Nb2CuSn (P4/mmm)

This crystal was built from Ti2CuSn (P4/mmm) by replacing Ti by Nb.

How was it computed?
Structure relaxed by r2SCAN in our DFT code. Relaxed separately: PBEsol (our DFT code).

Computing times, on virtual CPUs of a shared AMD EPYC server
Method | k-points | One run
r2SCAN (our DFT code) | 9×9×9 | 24 s on 1 CPU
PBEsol (our DFT code) | 9×9×9 | 20 s on 1 CPU
LAK (VASP) | 9×9×9 | not given
HSE06 (our DFT code) | 7×7×7 | 36 s on 2 CPUs
HSE12s (our DFT code) | 7×7×7 | 44 s on 2 CPUs
PBEsol+DMFT (w2dynamics) | 14×14×12 | not given
One run is the wall time to compute the 4-atom cell from scratch, at fixed geometry with those k-points, plus any analysis of its bands, orbitals and charges, which differs between methods. DMFT's k-points and times are for primitive cells, which can have fewer atoms, and one run covers its bands and all the iterations of its loop.

The plasma energy is the unscreened one, from the bands' slopes on the Fermi surface, which was sampled on a fine grid of its own, and not on the k-mesh. It is not the plasmon's energy, which is shifted by transitions between bands. Among metals that have been measured, Drude fits to optical data mostly come within 10% of such values for simple and noble metals. They are up to about 40% lower for transition metals and their compounds, and lower still for strongly correlated ones. The mean over directions is a root mean square. The resistivity is only the part that phonons cause in a perfect, ordered crystal, by the Boltzmann equation with harmonic phonons and no thermal expansion. In tests, half of 74 compounds measured 1.1 to 2 times r2SCAN's value, or 1.2 to 2.1 times PBEsol's, in part from their defects. A quarter measured more, carbides often several times as much, and a few about a third less than was computed. The mean over directions is the inverse of the mean conductivity, and is near a polycrystal's value.

Where are the atoms?
data_Nb2CuSn
_symmetry_space_group_name_H-M 'P4/mmm'
_symmetry_Int_Tables_number 123
_cell_length_a 3.951
_cell_length_b 3.951
_cell_length_c 4.393
_cell_angle_alpha 90
_cell_angle_beta 90
_cell_angle_gamma 90
loop_
_atom_site_label
_atom_site_fract_x
_atom_site_fract_y
_atom_site_fract_z
Nb1 0 0.5 0.5
Cu1 0 0 0
Sn1 0.5 0.5 0

What is known of its stability?
At 0 K, r2SCAN finds no imaginary vibration in a supercell of 864 atoms, though the hybrid HSE06 in our DFT code finds almost no stiffness against one strain.

What does the calculation predict?
Formation energy (eV/atom): r2SCAN gives −0.091, PBEsol gives −0.101
Volume per atom (Å³): r2SCAN gives 17.14, PBEsol gives 16.75
Resistivity from phonons at 300 K (mean over directions), in μΩ cm: r2SCAN gives 16.7, PBEsol gives 15.8
Drude plasma energy (mean over directions), in eV: r2SCAN gives 5.15, PBEsol gives 5.13

It has no band gap in r2SCAN, and the states at the Fermi level are mainly Nb d. It has none in HSE06 or HSE12s either. Dynamical mean-field theory (PBEsol+DMFT in w2dynamics; U = 3 eV and J = 0.48 eV on Nb d) describes the paramagnet at 600 K. Such results depend on U and J. The paramagnet is a Fermi liquid. It has a mass enhancement of 1.1 and no large unscreened d moment.